Relaxed structures: Ge2Si

In Ge2Si, every Si atom was replaced by C or Sn. Each began in the structure of Ge2Si, and the atoms and the lattice relaxed within its symmetry.

Ge2Si (P3m1), relaxed in PBE (GPAW):
{"group": "P3m1", "cell": {"a": 3.987, "c": 19.745}, "sites": [["Ge", "1a", 0, 0, 0.0254], ["Ge", "1a", 0, 0, 0.3547], ["Ge", "1a", 0, 0, 0.6845], ["Ge", "1a", 0, 0, 0.8109], ["Ge", "1c", "2/3", "1/3", 0.1899], ["Ge", "1c", "2/3", "1/3", 0.6403], ["Ge", "1c", "2/3", "1/3", 0.8548], ["Ge", "1c", "2/3", "1/3", 0.9813], ["Si", "1a", 0, 0, 0.149], ["Si", "1a", 0, 0, 0.4789], ["Si", "1c", "2/3", "1/3", 0.3138], ["Si", "1c", "2/3", "1/3", 0.5164]]}

Ge2C (P3m1), unstable to distortion according to a learned potential, relaxed in PBE (GPAW):
{"group": "P3m1", "cell": {"a": 3.036, "c": 22.753}, "sites": [["C", "1a", 0, 0, 0.1991], ["C", "1a", 0, 0, 0.4414], ["C", "1c", "2/3", "1/3", 0.3194], ["C", "1c", "2/3", "1/3", 0.4621], ["Ge", "1a", 0, 0, 0.1106], ["Ge", "1a", 0, 0, 0.3519], ["Ge", "1a", 0, 0, 0.6648], ["Ge", "1a", 0, 0, 0.7853], ["Ge", "1c", "2/3", "1/3", 0.2316], ["Ge", "1c", "2/3", "1/3", 0.5547], ["Ge", "1c", "2/3", "1/3", 0.8797], ["Ge", "1c", "2/3", "1/3", 0.9993]]}

Ge2Sn (P3m1), relaxed in PBE (GPAW):
{"group": "P3m1", "cell": {"a": 4.265, "c": 21.228}, "sites": [["Ge", "1a", 0, 0, 0.0081], ["Ge", "1a", 0, 0, 0.3518], ["Ge", "1a", 0, 0, 0.6985], ["Ge", "1a", 0, 0, 0.8175], ["Ge", "1c", "2/3", "1/3", 0.1803], ["Ge", "1c", "2/3", "1/3", 0.663], ["Ge", "1c", "2/3", "1/3", 0.8532], ["Ge", "1c", "2/3", "1/3", 0.9723], ["Sn", "1a", 0, 0, 0.1354], ["Sn", "1a", 0, 0, 0.477], ["Sn", "1c", "2/3", "1/3", 0.3065], ["Sn", "1c", "2/3", "1/3", 0.5365]]}
